Relaxed structures: InGa4AlN6

In InGa4AlN6, every N atom was replaced by P or As. Each began in the structure of InGa4AlN6, and the atoms and the lattice relaxed within its symmetry.

InGa4AlAs6 (Cm), relaxed in PBEsol (VASP):
{"group": "Cm", "cell": {"a": 21.027, "b": 4.045, "c": 6.66, "beta": 90.0}, "sites": [["Al", "2a", 0.1112, 0, 0.9981], ["As", "2a", 0.0563, 0.5, 0.8719], ["As", "2a", 0.1109, 0, 0.3717], ["As", "2a", 0.2221, 0, 0.871], ["As", "2a", 0.2715, 0.5, 0.3701], ["As", "2a", 0.3883, 0.5, 0.8952], ["As", "2a", 0.4512, 0, 0.3672], ["Ga", "2a", 0.0585, 0.5, 0.501], ["Ga", "2a", 0.2197, 0, 0.4993], ["Ga", "2a", 0.2759, 0.5, 0.0004], ["Ga", "2a", 0.4461, 0, 0.0012], ["In", "2a", 0.3883, 0.5, 0.503]]}
